Relaxed structures: Pb4S3Se

The amount of Au in Pb4S3Se was varied, by putting it in place of one Pb atom (next to 6 S) in cells of 32 and 8 atoms. In each cell the atoms and the lattice relaxed.

Pb4S3Se (R-3m), relaxed in optB88-vdW (CP2K):
{"group": "R-3m", "cell": {"a": 4.329, "c": 42.441}, "sites": [["Pb", "6c", 0, 0, 0.1257], ["Pb", "6c", 0, 0, 0.3773], ["S", "3b", 0, 0, 0.5], ["S", "6c", 0, 0, 0.2485], ["Se", "3a", 0, 0, 0]]}

Au substituting for Pb (next to 6 S) in Pb4S3Se (R-3m), 6.25% Au, relaxed in PBEsol (Quantum ESPRESSO):
32
Lattice="-4.1914 -7.2597 0 8.3351 0.0275 -0.0451 -4.2491 -2.3866 13.7176" pbc="T T T"
Se 2.058 -3.581 -0.016
Se 4.13 0.008 -0.016
Pb -0.021 -4.828 1.788
Pb 4.147 -4.818 1.761
Pb 2.076 -1.199 1.799
Pb 6.245 -1.183 1.761
S -2.121 -6.079 3.459
S 2.053 -6.025 3.46
S 0.013 -2.384 3.459
S 4.199 -2.425 3.513
Pb -4.226 -7.24 5.197
Pb -0.005 -7.222 5.206
Pb -2.145 -3.602 5.181
Pb 2.06 -3.645 5.206
S -4.12 -4.772 6.79
S -2.119 -1.306 6.79
S 2.052 -1.185 6.836
S 0.301 -5.014 7.144
Pb -2.153 -6.02 8.519
Au 2.007 -5.999 8.487
Pb -0.055 -2.386 8.519
Pb 4.114 -2.375 8.496
S -4.619 -7.013 9.87
S -2.156 -3.595 10.204
S -0.178 -7.263 10.256
S 2.01 -3.475 10.256
Pb -6.356 -8.393 11.821
Pb -4.292 -4.819 11.821
Pb -0.071 -4.799 11.835
Pb -2.169 -8.427 11.86
Se -0.141 -9.598 13.599
Se 1.987 -5.987 13.663

Au substituting for Pb (next to 6 S) in Pb4S3Se (R-3m), 6.25% Au, relaxed in PBE (VASP):
32
Lattice="-4.2784 -7.4104 0 8.488 0.0397 -0.0483 -4.3344 -2.4378 13.9609" pbc="T T T"
Se 2.082 -3.636 -0.002
Se 4.19 0.015 -0.002
Pb -0.026 -4.926 1.818
Pb 4.215 -4.908 1.783
Pb 2.116 -1.222 1.839
Pb 6.358 -1.197 1.783
S -2.161 -6.225 3.51
S 2.082 -6.143 3.525
S 0.032 -2.426 3.51
S 4.261 -2.46 3.554
Pb -2.212 -3.663 5.209
Pb -4.298 -7.399 5.273
Pb 0.002 -7.37 5.307
Pb 2.105 -3.727 5.307
S -4.146 -4.849 6.869
S -2.152 -1.396 6.869
S 2.088 -1.205 6.962
S 0.321 -5.126 7.284
Au 2.03 -6.113 8.636
Pb 4.184 -2.416 8.641
Pb -2.206 -6.141 8.665
Pb -0.063 -2.43 8.665
S -4.743 -7.143 10.028
S -2.208 -3.665 10.385
S -0.252 -7.427 10.482
S 2.027 -3.479 10.482
Pb -6.505 -8.556 12.014
Pb -4.4 -4.909 12.014
Pb -2.202 -8.609 12.14
Pb -0.097 -4.885 12.053
Se -0.147 -9.796 13.856
Se 2.008 -6.1 13.901

Au substituting for Pb (next to 6 S) in Pb4S3Se (R-3m), 6.25% Au, relaxed in optB88-vdW (CP2K):
32
Lattice="-4.3302 -7.5001 0 8.5936 0.0385 -0.0475 -4.3856 -2.4681 14.1184" pbc="T T T"
Se 2.113 -3.686 0
Se 4.248 0.012 0
Pb -0.024 -4.986 1.833
Pb 4.269 -4.968 1.802
Pb 6.437 -1.214 1.802
Pb 2.142 -1.237 1.854
S -2.187 -6.302 3.552
S 2.109 -6.218 3.566
S 0.034 -2.455 3.552
S 4.325 -2.497 3.604
Pb -4.356 -7.485 5.34
Pb -2.232 -3.712 5.298
Pb -0.005 -7.458 5.358
Pb 2.126 -3.767 5.358
S -4.203 -4.911 6.958
S -2.179 -1.405 6.958
S 2.114 -1.221 7.042
S 0.323 -5.187 7.368
Au 2.054 -6.186 8.735
Pb 4.238 -2.447 8.738
Pb -2.234 -6.216 8.762
Pb -0.064 -2.458 8.762
S -4.802 -7.228 10.14
S -2.232 -3.712 10.505
S -0.238 -7.517 10.596
S 2.06 -3.536 10.596
Pb -6.578 -8.665 12.158
Pb -2.229 -8.714 12.247
Pb -4.445 -4.971 12.158
Pb -0.088 -4.949 12.182
Se -0.156 -9.91 14.003
Se 2.037 -6.176 14.062

Au substituting for Pb (next to 6 S) in Pb4S3Se (R-3m), 25% Au, relaxed in PBEsol (Quantum ESPRESSO):
8
Lattice="2.1278 3.5489 -0.0773 4.2556 0 0 0 2.6483 -12.8514" pbc="T T T"
Pb 4.239 5.005 -11.193
S 2.111 3.878 -9.506
Pb 4.239 2.592 -7.736
S 2.111 1.625 -6.151
Au 2.111 3.661 -4.897
S 4.239 2.153 -3.569
Pb 2.111 1.168 -1.986
Se 2.111 3.468 -0.182

Au substituting for Pb (next to 6 S) in Pb4S3Se (R-3m), 25% Au, relaxed in optB88-vdW (CP2K):
8
Lattice="2.1638 3.8308 -0.2625 4.3275 0 0 0 3.512 -13.6509" pbc="T T T"
Pb 4.311 5.962 -12.036
S 2.147 4.81 -10.301
Pb 4.311 3.364 -8.396
S 2.147 2.418 -6.833
Au 2.147 4.203 -5.34
S 4.311 2.15 -3.576
Pb 2.147 1.183 -2.021
Se 2.147 3.614 -0.258
